Relaxed structures: CoNi2B3

One point defect at a time was put into CoNi2B3: B vacancy (site 1 of 4); B vacancy (site 3 of 4). The perfect cell has 36 atoms. Its lattice was held, and the atoms relaxed.

A neutral B vacancy (site 1 of 4) in CoNi2B3 (Amm2), 36-atom cell, relaxed in PBE:
35
Lattice="0 4.3962 3.648 0 4.3962 -3.648 -8.9637 0 0" pbc="T T T"
Ni -7.483 4.396 -2.59
Ni -4.465 4.396 -2.588
Ni -1.498 4.396 -2.583
Ni -8.948 2.943 -1.083
Co -5.967 2.958 -1.059
Ni -8.948 5.849 -1.083
Co -5.967 5.835 -1.059
Co -3.007 2.938 -1.027
Co -3.007 5.854 -1.027
B -7.449 1.475 -0.514
B -4.494 1.477 -0.525
B -1.506 1.473 -0.506
B -7.364 4.396 -0.482
B -4.553 4.396 -0.501
B -1.505 4.396 -0.491
B -7.449 7.317 -0.514
B -4.494 7.316 -0.525
B -1.506 7.319 -0.506
B -8.963 1.478 0.47
B -5.976 1.507 0.511
B -2.994 1.475 0.508
B -8.929 4.396 0.478
B -3.024 4.396 0.511
B -8.963 7.314 0.47
B -5.976 7.286 0.511
B -2.994 7.317 0.508
Ni -7.468 2.945 1.042
Ni -4.482 2.945 1.039
Ni -7.468 5.847 1.042
Ni -4.482 5.847 1.039
Ni -1.505 2.934 1.072
Ni -1.505 5.859 1.072
Ni -8.945 4.396 2.561
Co -3.014 4.396 2.62
Co -5.964 4.396 2.7

A neutral B vacancy (site 3 of 4) in CoNi2B3 (Amm2), 36-atom cell, relaxed in PBE:
{"group": "Amm2", "cell": {"a": 8.964, "b": 8.792, "c": 7.296}, "sites": [["B", "2b", 0.5, 0, 0.4318], ["B", "4c", 0.1653, 0, 0.4296], ["B", "4c", 0.3301, 0, 0.5707], ["B", "4d", 0, 0.1717, 0.0658], ["B", "4e", 0.5, 0.1676, 0.9297], ["B", "8f", 0.1666, 0.1679, 0.929], ["B", "8f", 0.3324, 0.1682, 0.0694], ["Co", "4c", 0.3315, 0, 0.859], ["Co", "8f", 0.3336, 0.1655, 0.3584], ["Ni", "2a", 0, 0, 0.8609], ["Ni", "2b", 0.5, 0, 0.1438], ["Ni", "4c", 0.167, 0, 0.1459], ["Ni", "4d", 0, 0.1612, 0.3523], ["Ni", "4e", 0.5, 0.1665, 0.6469], ["Ni", "8f", 0.1668, 0.1656, 0.643]]}
